Relaxed structures: AgInTe2

In AgInTe2, one Te atom in 16 was replaced by P, Se or I. All runs used one cell of 32 atoms, in which the atoms and the lattice relaxed.

P substituting for Te in AgInTe2 (I-42d), 1 in 16, relaxed in r2SCAN:
32
Lattice="6.4811 -6.4816 0.0132 6.4811 6.4816 0.0132 -6.4553 0 12.6859" pbc="T T T"
Te 4.9 -4.825 1.548
Te 1.658 -1.644 1.544
Te 8.056 -1.595 1.55
Te 4.913 1.587 1.551
In 9.728 0.027 3.14
Ag 6.5 3.238 3.14
Ag 6.485 -3.221 3.178
In 3.249 -0.003 3.169
Te 4.871 4.849 4.734
Te 4.87 -1.632 4.811
Te 1.63 1.66 4.765
Te 8.111 1.655 4.779
Ag 3.241 -3.244 6.404
In 0.011 -0.003 6.362
In 6.494 0.027 6.417
Ag 3.256 3.26 6.366
Te 1.602 -1.644 7.987
Te -1.654 1.587 7.98
Te 4.841 1.656 7.996
Te 1.685 4.887 7.994
Ag 3.199 0.021 9.543
In 0.034 3.213 9.55
In -0.148 -3.103 9.702
Ag -3.016 -0.208 9.697
Te 1.662 -4.88 11.03
P -1.598 -1.612 11.108
Te 4.883 -1.581 11.122
Te 1.623 1.601 11.2
In -3.047 -3.103 12.515
Ag -0.18 -0.208 12.52
Ag -6.394 0.021 12.674
In -3.23 3.213 12.667

P substituting for Te in AgInTe2 (I-42d), 1 in 16, relaxed in PBEsol:
32
Lattice="6.406 -6.4033 0.0129 6.406 6.4033 0.0129 -6.3808 0 12.5776" pbc="T T T"
Te 4.871 -4.765 1.531
Te 1.602 -1.627 1.527
Te 7.931 -1.579 1.537
Te 4.89 1.563 1.538
In 3.206 -0.004 3.14
In 9.619 0.022 3.114
Ag 6.426 3.193 3.114
Ag 6.407 -3.183 3.15
Te 1.611 1.676 4.725
Te 8.017 1.662 4.738
Te 4.819 4.754 4.695
Te 4.809 -1.649 4.767
Ag 3.202 -3.21 6.348
In 0.016 -0.004 6.309
Ag 3.22 3.22 6.312
In 6.415 0.022 6.361
Te 1.62 -1.627 7.922
Te -1.669 1.563 7.911
Te 4.756 1.638 7.931
Te 1.697 4.825 7.925
Ag 3.167 0.02 9.465
In 0.032 3.17 9.467
In -0.148 -3.055 9.623
Ag -3.001 -0.191 9.601
Te 1.639 -4.853 10.931
P -1.58 -1.541 11.013
Te 4.826 -1.531 11.026
Te 1.608 1.55 11.109
In -3.011 -3.055 12.404
Ag -0.158 -0.191 12.426
Ag -6.326 0.02 12.562
In -3.191 3.17 12.56

P substituting for Te in AgInTe2 (I-42d), 1 in 16, relaxed in HSE06:
32
Lattice="6.4728 -6.482 -0.002 6.4728 6.482 -0.002 -6.4769 0 12.7369" pbc="T T T"
Te 4.875 -4.827 1.543
Te 1.669 -1.652 1.546
Te 8.045 -1.605 1.533
Te 4.892 1.583 1.545
In 9.699 0.031 3.119
Ag 6.484 3.242 3.134
Ag 6.468 -3.223 3.178
In 3.24 -0.004 3.17
Te 4.848 4.861 4.729
Te 4.859 -1.621 4.819
Te 1.617 1.639 4.775
Te 8.09 1.641 4.773
Ag 3.222 -3.24 6.414
In -0.007 -0.004 6.38
In 6.48 0.031 6.427
Ag 3.239 3.259 6.37
Te 1.565 -1.652 8.004
Te -1.658 1.583 8.005
Te 4.831 1.655 8.005
Te 1.661 4.877 8.016
Ag 3.181 0.014 9.553
In 0.012 3.216 9.574
In -0.173 -3.1 9.734
Ag -3.059 -0.179 9.742
Te 1.623 -4.87 11.07
P -1.622 -1.617 11.144
Te 4.851 -1.6 11.142
Te 1.606 1.612 11.215
Ag -0.185 -0.179 12.545
In -3.07 -3.1 12.553
Ag -6.425 0.014 12.734
In -3.255 3.216 12.713

Se substituting for Te in AgInTe2 (I-42d), 1 in 16, relaxed in r2SCAN:
32
Lattice="6.5259 -6.5381 0.0096 6.5259 6.5381 0.0096 -6.5069 0 12.6498" pbc="T T T"
In 3.26 3.264 0.009
Te 4.929 1.6 1.546
Te 4.936 -4.872 1.57
Te 1.671 -1.63 1.55
Te 8.126 -1.618 1.567
In 9.78 0.032 3.144
Ag 6.544 3.262 3.113
Ag 6.525 -3.234 3.196
In 3.285 0.003 3.179
Te 1.639 1.659 4.75
Te 4.907 4.902 4.696
Te 4.897 -1.636 4.813
Te 8.165 1.675 4.759
In -0.008 0.003 6.32
Ag 3.278 3.304 6.313
Ag 3.259 -3.276 6.396
In 6.549 0.032 6.375
Te 1.606 -1.63 7.949
Te 4.867 1.666 7.939
Te 1.678 4.92 7.942
Te -1.652 1.6 7.954
Ag 3.262 -0.003 9.504
In 0.017 3.264 9.491
In -0.052 -3.234 9.562
Ag -3.168 -0.096 9.601
Te 1.651 -4.91 11.064
Se -1.615 -1.727 11.075
Te 4.911 -1.616 11.084
Te 1.645 1.628 11.095
Ag -0.062 -0.096 12.548
In -3.177 -3.234 12.587
Ag -6.492 -0.003 12.646

Se substituting for Te in AgInTe2 (I-42d), 1 in 16, relaxed in PBEsol:
32
Lattice="6.4496 -6.4563 0.0081 6.4496 6.4563 0.0081 -6.4337 0 12.5494" pbc="T T T"
In 3.225 3.221 0.008
Te 1.61 -1.61 1.541
Te 4.906 1.576 1.534
Te 4.91 -4.81 1.555
Te 7.998 -1.601 1.552
In 9.666 0.031 3.116
Ag 6.465 3.218 3.091
Ag 6.446 -3.195 3.166
In 3.243 0.004 3.154
Te 1.618 1.676 4.711
Te 8.068 1.687 4.719
Te 4.848 4.805 4.659
Te 4.838 -1.651 4.771
Ag 3.222 -3.238 6.339
In -0.006 0.004 6.268
In 6.47 0.031 6.322
Ag 3.24 3.261 6.265
Te 1.626 -1.61 7.881
Te -1.669 1.576 7.889
Te 4.776 1.646 7.875
Te 1.689 4.856 7.878
Ag 3.221 0.002 9.428
In 0.012 3.221 9.414
In -0.05 -3.188 9.485
Ag -3.134 -0.098 9.519
Te 1.635 -4.885 10.971
Se -1.598 -1.658 10.986
Te 4.851 -1.561 10.994
Te 1.618 1.572 11.008
In -3.147 -3.188 12.487
Ag -0.063 -0.098 12.452
Ag -6.418 0.002 12.543

Se substituting for Te in AgInTe2 (I-42d), 1 in 16, relaxed in HSE06:
32
Lattice="6.5061 -6.5172 0.0101 6.5061 6.5172 0.0101 -6.4863 0 12.7502" pbc="T T T"
Ag 0.012 -0.004 -0.001
In 3.25 3.254 0.009
Te 4.908 -4.857 1.583
Te 1.676 -1.627 1.563
Te 8.113 -1.615 1.585
Te 4.902 1.599 1.564
Ag 6.526 3.254 3.145
Ag 6.506 -3.23 3.221
In 3.274 0.002 3.202
In 9.753 0.03 3.172
Te 4.892 4.897 4.741
Te 4.882 -1.62 4.845
Te 1.634 1.639 4.788
Te 8.14 1.657 4.798
Ag 3.248 -3.264 6.441
In -0.006 0.002 6.373
In 6.528 0.03 6.423
Ag 3.268 3.287 6.364
Te 1.591 -1.627 8.013
Te -1.634 1.599 8.011
Te 4.866 1.66 8.002
Te 1.661 4.903 8
In -0.053 -3.223 9.64
Ag 3.256 -0.004 9.576
In 0.018 3.254 9.566
Ag -3.165 -0.088 9.665
Te 1.643 -4.882 11.158
Se -1.609 -1.727 11.163
Te 4.897 -1.623 11.173
Te 1.645 1.635 11.178
In -3.165 -3.223 12.685
Ag -0.054 -0.088 12.66

I substituting for Te in AgInTe2 (I-42d), 1 in 16, relaxed in r2SCAN:
32
Lattice="6.5757 -6.5724 -0.0195 6.5757 6.5724 -0.0195 -6.6136 0 12.8865" pbc="T T T"
In 3.309 3.293 0.009
Ag 6.717 0.175 0.105
In 9.693 3.239 0.128
Te 4.918 -4.959 1.624
Te 8.193 -1.659 1.585
Te 4.921 1.63 1.633
Te 1.514 -1.568 1.674
Ag 6.564 -3.308 3.173
In 3.264 -0.006 3.248
In 9.857 -0.04 3.215
Ag 6.559 3.261 3.231
Te 4.924 -1.699 4.78
Te 8.205 1.623 4.801
Te 1.63 1.679 4.82
Te 4.912 4.874 4.841
Ag 3.276 -3.311 6.39
In -0.005 -0.006 6.393
In 6.554 -0.04 6.387
Ag 3.271 3.265 6.448
Te 1.746 -1.568 7.966
Te -1.662 1.63 8.008
Te 4.917 1.613 7.997
Te 1.643 4.913 8.036
In 0.142 -3.333 9.493
Ag -3.457 0.175 9.535
Ag 3.323 0.022 9.647
In -0.049 3.293 9.632
Te 4.899 -1.642 11.244
Te 1.615 1.621 11.192
Te 1.606 -4.951 11.316
I -1.677 -1.665 11.264
Ag 6.474 0.022 12.841

I substituting for Te in AgInTe2 (I-42d), 1 in 16, relaxed in PBEsol:
32
Lattice="6.5 -6.4997 0.0063 6.5 6.4997 0.0063 -6.4874 0 12.7049" pbc="T T T"
Ag 12.927 0.004 0.016
In 3.253 3.266 0.027
Ag 6.584 0.114 0.079
In 9.569 3.156 0.153
Te 4.907 -4.877 1.621
Te 1.496 -1.56 1.633
Te 8.042 -1.63 1.599
Te 4.905 1.621 1.611
Ag 6.482 -3.257 3.19
In 3.248 -0.002 3.221
In 9.724 -0.018 3.203
Ag 6.488 3.225 3.187
Te 4.884 -1.683 4.781
Te 1.63 1.712 4.768
Te 8.13 1.694 4.775
Te 4.876 4.817 4.762
In 0.012 -0.002 6.315
In 6.535 -0.018 6.346
Ag 3.271 -3.274 6.356
Ag 3.277 3.242 6.353
Te 1.763 -1.56 7.904
Te -1.645 1.621 7.926
Te 4.852 1.623 7.922
Te 1.718 4.869 7.943
In 0.191 -3.343 9.389
Ag 3.332 0.004 9.534
Ag -3.325 0.114 9.458
In 0.006 3.266 9.51
I -1.614 -1.638 11.121
Te 4.886 -1.587 11.127
Te 1.635 1.551 11.054
Te 1.637 -4.949 11.193

I substituting for Te in AgInTe2 (I-42d), 1 in 16, relaxed in HSE06:
32
Lattice="6.557 -6.5392 -0.0401 6.557 6.5392 -0.0401 -6.6346 0 13.0309" pbc="T T T"
In 3.298 3.268 -0.012
Ag 6.655 0.148 0.065
In 9.627 3.254 0.127
Te 4.861 -4.937 1.622
Te 8.186 -1.659 1.556
Te 4.881 1.614 1.631
Te 1.471 -1.546 1.722
Ag 6.532 -3.284 3.154
In 9.814 -0.042 3.217
In 3.225 0.01 3.274
Ag 6.498 3.247 3.268
Te 4.905 -1.668 4.787
Te 8.167 1.597 4.821
Te 1.61 1.686 4.862
Te 4.872 4.871 4.896
Ag 3.279 -3.293 6.416
In -0.004 0.01 6.449
In 6.52 -0.042 6.426
Ag 3.246 3.256 6.529
Te 1.75 -1.546 8.001
Te -1.661 1.614 8.092
Te 4.917 1.602 8.061
Te 1.591 4.881 8.127
In 0.15 -3.285 9.556
Ag 3.291 0.048 9.74
Ag -3.435 0.148 9.659
In -0.078 3.268 9.735
Te 4.85 -1.657 11.337
Te 1.565 1.617 11.315
Te 1.578 -4.922 11.399
I -1.707 -1.769 11.377
Ag 6.408 0.048 12.934
